Relaxed structures: Sc2Ge2Te5

A uniaxial stress strained Sc2Ge2Te5 along [11-20]. Positive strain is tensile. Indices refer to the conventional cell of the ordered crystal (P-3m1). The atoms and the rest of the lattice relaxed, so that the only stress is the imposed one.

Sc2Ge2Te5 (P-3m1), -0.5% uniaxial strain along [11-20], relaxed in rev-vdW-DF2 (VASP):
{"group": "C2/m", "cell": {"a": 7.229, "b": 4.149, "c": 17.082, "beta": 90.11}, "sites": [["Ge", "4i", 0.1668, 0.5, 0.8986], ["Sc", "4i", 0.0001, 0, 0.3168], ["Te", "2a", 0, 0, 0], ["Te", "4i", 0.1664, 0.5, 0.2057], ["Te", "4i", 0.1669, 0.5, 0.5943]]}

Sc2Ge2Te5 (P-3m1), +0.5% uniaxial strain along [11-20], relaxed in rev-vdW-DF2 (VASP):
{"group": "C2/m", "cell": {"a": 7.214, "b": 4.19, "c": 17.034, "beta": 90.11}, "sites": [["Ge", "4i", 0.1665, 0.5, 0.1013], ["Sc", "4i", 0.0001, 0, 0.3168], ["Te", "2a", 0, 0, 0], ["Te", "4i", 0.1664, 0.5, 0.4053], ["Te", "4i", 0.1669, 0.5, 0.7944]]}

Sc2Ge2Te5 (P-3m1), +1% uniaxial strain along [11-20], relaxed in rev-vdW-DF2 (VASP):
{"group": "C2/m", "cell": {"a": 7.206, "b": 4.211, "c": 17.01, "beta": 90.23}, "sites": [["Ge", "4i", 0.1664, 0.5, 0.1012], ["Sc", "4i", 0.0003, 0, 0.3168], ["Te", "2a", 0, 0, 0], ["Te", "4i", 0.1663, 0.5, 0.4051], ["Te", "4i", 0.1672, 0.5, 0.7944]]}

Sc2Ge2Te5 (P-3m1), +1% uniaxial strain along [11-20], other dimensions held, relaxed in rev-vdW-DF2 (VASP):
{"group": "C2/m", "cell": {"a": 7.222, "b": 4.211, "c": 17.059, "beta": 90.0}, "sites": [["Ge", "4i", 0.1659, 0.5, 0.899], ["Sc", "4i", 0.0013, 0, 0.3162], ["Te", "2a", 0, 0, 0], ["Te", "4i", 0.1642, 0.5, 0.5957], ["Te", "4i", 0.1682, 0.5, 0.2052]]}
